Ag2HgGeTe3S (Cm)

Ag2HgGeTe3S was derived from Cu2HgGeS4 (I-42m) by replacing Cu by Ag, then replacing 75% of the S by Te in an ordered pattern.

Method
Structure relaxed by r2SCAN in our DFT code. Also run on that structure: G0W0@r2SCAN (VASP). Relaxed separately: PBEsol (our DFT code).

Computing times, on virtual CPUs of a shared AMD EPYC server
Method | k-points | One run
r2SCAN (our DFT code) | 9×9×9 | 3.7 min on 4 CPUs
PBEsol (our DFT code) | 9×9×9 | 6.3 min on 2 CPUs
HSE06 (our DFT code) | 9×9×9 | 2.7 min on 16 CPUs
G0W0@r2SCAN (VASP) | 3×3×3 | not given
evGW0@r2SCAN (VASP) | 3×3×3 | not given
One run is the wall time to compute the 8-atom cell from scratch, at fixed geometry with those k-points, plus any analysis of its bands, orbitals and charges, which differs between methods.

The G0W0@r2SCAN gap is rough, as its basis and k-mesh aren't fully converged. Spin-orbit coupling is left out of the properties listed below, though the crystal holds Hg and Te. The formation energy's elemental references include the S8 molecule.

Properties
Property | Method and value
Band gap (eV) | r2SCAN gives 0.30, G0W0@r2SCAN gives 0.65, PBEsol gives 0.00
Formation energy (eV/atom) | r2SCAN gives −0.161, PBEsol gives −0.092
Volume per atom (Å³) | r2SCAN gives 29.80, PBEsol gives 28.64
Harmonic-mean electron mass (m_e) | r2SCAN gives 0.082
Harmonic-mean hole mass (m_e) | r2SCAN gives 0.15

In r2SCAN the valence edge is mainly Te p. The self-consistent evGW0@r2SCAN in the program VASP gives a band gap of 0.71 eV.

Stability
At 0 K, r2SCAN finds no imaginary vibration at the zone centre. Its r2SCAN energy of mixing from Ag2HgGeS4 and Ag2HgGeTe4 in the I-42m structure is +9 meV/atom.

Structure
The crystal is monoclinic (Cm). Its primitive cell in fractional coordinates:
a, b, c = 7.599, 7.468, 7.502 Å; α, β, γ = 130.51°, 130.98°, 72.55°
Te 0.1442 0.567 0
Te 0.3736 0.4096 0.5404
Te 0.8331 0.8691 0.4596
S 0.625 0.1535 0
Ag 0.2594 0.8204 0.5627
Ag 0.6967 0.2576 0.4373
Ge 0.5092 0.4628 0
Hg 0.0587 0.96 0